Relaxed structures: CdZn2O3

In CdZn2O3, every Cd atom was replaced by Mg or Cu. Each began in the structure of CdZn2O3, and the atoms and the lattice relaxed within its symmetry.

MgZn2O3 (Cm), relaxed in PBEsol (VASP):
{"group": "Cm", "cell": {"a": 11.825, "b": 3.26, "c": 7.616, "beta": 104.27}, "sites": [["Mg", "2a", 0.1129, 0, 0.2213], ["Mg", "2a", 0.3921, 0, 0.2807], ["O", "2a", 0.0937, 0.5, 0.0734], ["O", "2a", 0.1503, 0.5, 0.6812], ["O", "2a", 0.2633, 0, 0.4035], ["O", "2a", 0.3157, 0, 0.0184], ["O", "2a", 0.4285, 0.5, 0.7387], ["O", "2a", 0.4854, 0.5, 0.3466], ["Zn", "2a", 0.0556, 0, 0.6095], ["Zn", "2a", 0.2207, 0.5, 0.9438], ["Zn", "2a", 0.2781, 0.5, 0.5545], ["Zn", "2a", 0.4431, 0, 0.8892]]}

MgZn2O3 (Cm), held on the lattice of CdZn2O3, relaxed in PBEsol (VASP):
{"group": "Cm", "cell": {"a": 12.164, "b": 3.329, "c": 8.062, "beta": 104.32}, "sites": [["Mg", "2a", 0.1121, 0, 0.2214], ["Mg", "2a", 0.3907, 0, 0.2806], ["O", "2a", 0.0939, 0.5, 0.0714], ["O", "2a", 0.1515, 0.5, 0.6832], ["O", "2a", 0.2626, 0, 0.4036], ["O", "2a", 0.3173, 0, 0.0191], ["O", "2a", 0.4284, 0.5, 0.7373], ["O", "2a", 0.4864, 0.5, 0.3498], ["Zn", "2a", 0.0549, 0, 0.6083], ["Zn", "2a", 0.22, 0.5, 0.9416], ["Zn", "2a", 0.278, 0.5, 0.5559], ["Zn", "2a", 0.4435, 0, 0.8887]]}
